Tetragonal Y5Ir4In from first principles

The starting structure is a calculated one from the Alexandria database (agm003640219).

r2SCAN: meta-GGA DFT (our DFT code), gave the structure
HSE06: hybrid DFT (our DFT code), at the r2SCAN geometry
PBEsol: plane-wave DFT (our DFT code), relaxed for itself
PET-OMAD-S: machine-learned potential, relaxed for itself

Computing times, on virtual CPUs of a shared AMD EPYC server
Method | k-points | One run
r2SCAN (our DFT code) | 10×10×2 | 71 s on 1 CPU
r2SCAN (VASP) | 10×10×2 | not given
PBEsol (our DFT code) | 10×10×2 | 43 s on 1 CPU
r2SCAN+SOC (our DFT code) | 10×10×2 | 65 s on 2 CPUs
HSE06 (our DFT code) | 10×10×2 | 38 s on 8 CPUs
PET-OMAD-S | n/a | under 1 s on 1 CPU
One run is the wall time to compute the 10-atom cell from scratch, at fixed geometry with those k-points, plus any analysis of its bands, orbitals and charges, which differs between methods.

HSE06 tends to make a metal's bands too wide and its moments too large, so a GGA is often nearer to measurement. The density of states is a broadened average over interpolated bands, and can be 20% or more from the value at the Fermi level itself.

data_Y5Ir4In
_symmetry_space_group_name_H-M 'P4/mmm'
_symmetry_Int_Tables_number 123
_cell_length_a 3.355
_cell_length_b 3.355
_cell_length_c 18.915
_cell_angle_alpha 90
_cell_angle_beta 90
_cell_angle_gamma 90
loop_
_atom_site_label
_atom_site_fract_x
_atom_site_fract_y
_atom_site_fract_z
Y1 0 0 0
Y2 0 0 0.1871
Y3 0 0 0.3731
In1 0.5 0.5 0.5
Ir1 0.5 0.5 0.0936
Ir2 0.5 0.5 0.2825

At 0 K, PBEsol finds no imaginary vibration at the zone centre.

Property | r2SCAN | HSE06 | PBEsol | PET-OMAD-S
Formation energy (eV/atom) | −0.836 | n/a | −0.714 | −0.731
Volume per atom (Å³) | 21.29 | n/a | 20.71 | 20.69
Bulk modulus (GPa) | n/a | n/a | 112 | 100
Density of states at E_F (states/eV per atom) | 0.41 | 0.30 | 0.48 | n/a

It has no band gap in r2SCAN. It has none in HSE06 either. With 13×13×3 k-points in place of 10×10×2, r2SCAN gives a density of states at E_F of 0.33 states/eV per atom.